Relaxed structures: GaAlN2

One point defect at a time was put into GaAlN2: Al vacancy (site 2 of 3); Al-on-Ga antisite (site 1 of 3); Ga vacancy (site 3 of 3). The perfect cell has 48 atoms. Its lattice was held, and the atoms relaxed.

A neutral Al-on-Ga antisite (site 1 of 3) in GaAlN2 (P3m1), 48-atom cell, relaxed in PBE (VASP):
{"group": "P3m1", "cell": {"a": 6.344, "c": 15.419}, "sites": [["Al", "1a", 0, 0, 0.1684], ["Al", "1a", 0, 0, 0.8304], ["Al", "1b", "1/3", "2/3", 0.3346], ["Al", "1b", "1/3", "2/3", 0.6684], ["Al", "3d", 0.3322, 0.1661, 0.3338], ["Al", "3d", 0.3335, 0.1667, 0.6684], ["Al", "3d", 0.5001, 0.0002, 0.8307], ["Ga", "1a", 0, 0, 0.502], ["Ga", "1b", "1/3", "2/3", 0.9976], ["Ga", "3d", 0.3327, 0.1663, 0.9983], ["Ga", "3d", 0.5001, 0.0002, 0.5016], ["Ga", "3d", 0.5001, 0.0002, 0.1685], ["N", "1a", 0, 0, 0.2934], ["N", "1a", 0, 0, 0.6309], ["N", "1a", 0, 0, 0.9541], ["N", "1b", "1/3", "2/3", 0.1257], ["N", "1b", "1/3", "2/3", 0.4583], ["N", "1b", "1/3", "2/3", 0.7925], ["N", "3d", 0.0001, 0.5001, 0.2972], ["N", "3d", 0.3257, 0.1628, 0.1272], ["N", "3d", 0.3327, 0.1664, 0.4578], ["N", "3d", 0.3334, 0.1667, 0.7923], ["N", "3d", 0.5, 0.0001, 0.6306], ["N", "3d", 0.5003, 0.0006, 0.9547]]}

A neutral Ga vacancy (site 3 of 3) in GaAlN2 (P3m1), 48-atom cell, spin-polarized, relaxed in PBE (VASP):
{"group": "P3m1", "cell": {"a": 6.344, "c": 15.419}, "sites": [["Al", "1a", 0, 0, 0.8291], ["Al", "1b", "1/3", "2/3", 0.3334], ["Al", "1b", "1/3", "2/3", 0.6686], ["Al", "3d", 0.3327, 0.1664, 0.6673], ["Al", "3d", 0.3332, 0.1666, 0.3353], ["Al", "3d", 0.5008, 0.0016, 0.8292], ["Ga", "1a", 0, 0, 0.17], ["Ga", "1a", 0, 0, 0.5017], ["Ga", "3d", 0.0009, 0.5004, 0.5019], ["Ga", "3d", 0.3288, 0.1644, 0.9984], ["Ga", "3d", 0.5028, 0.0057, 0.1684], ["N", "1a", 0, 0, 0.2982], ["N", "1a", 0, 0, 0.6293], ["N", "1a", 0, 0, 0.9536], ["N", "1b", "1/3", "2/3", 0.1437], ["N", "1b", "1/3", "2/3", 0.4575], ["N", "1b", "1/3", "2/3", 0.7927], ["N", "3d", 0.0006, 0.5003, 0.6301], ["N", "3d", 0.3317, 0.1658, 0.7901], ["N", "3d", 0.3317, 0.1658, 0.1264], ["N", "3d", 0.3336, 0.1668, 0.4586], ["N", "3d", 0.5009, 0.0018, 0.2982], ["N", "3d", 0.5147, 0.0294, 0.951]]}
